Relaxed structures: TiPtGe

The Ti and Ge atoms of TiPtGe were arranged in different patterns on the sites that they share. All patterns used one cell of 12 atoms with 8 of these sites, and the atoms and the lattice relaxed.

TiPtGe (F-43m), relaxed in r2SCAN (VASP):
{"group": "F-43m", "cell": {"a": 5.95}, "sites": [["Ge", "4b", 0, 0, 0.5], ["Pt", "4c", 0.25, 0.25, 0.25], ["Ti", "4a", 0, 0, 0]]}

TiPtGe (P42/mmc), relaxed in r2SCAN (VASP):
{"group": "P4_2/mmc", "cell": {"a": 4.163, "c": 6.224}, "sites": [["Ge", "2f", 0.5, 0.5, 0.25], ["Pt", "2c", 0, 0.5, 0], ["Ti", "2e", 0, 0, 0.25]]}

TiPtGe (P42/mmc), relaxed in PBEsol (VASP):
{"group": "P4_2/mmc", "cell": {"a": 4.13, "c": 6.217}, "sites": [["Ge", "2f", 0.5, 0.5, 0.25], ["Pt", "2c", 0, 0.5, 0], ["Ti", "2e", 0, 0, 0.25]]}

TiPtGe (P-43m), relaxed in PBEsol (VASP):
{"group": "P-43m", "cell": {"a": 5.997}, "sites": [["Ge", "1b", 0.5, 0.5, 0.5], ["Ge", "3c", 0, 0.5, 0.5], ["Pt", "4e", 0.2395, 0.2395, 0.7605], ["Ti", "1a", 0, 0, 0], ["Ti", "3d", 0, 0, 0.5]]}

TiPtGe (P4/nmm), relaxed in PBEsol (VASP):
{"group": "P4/nmm", "origin": 2, "cell": {"a": 4.384, "c": 5.68}, "sites": [["Ge", "2b", 0.25, 0.75, 0.5], ["Pt", "2c", 0.25, 0.25, 0.2266], ["Ti", "2a", 0.25, 0.75, 0]]}
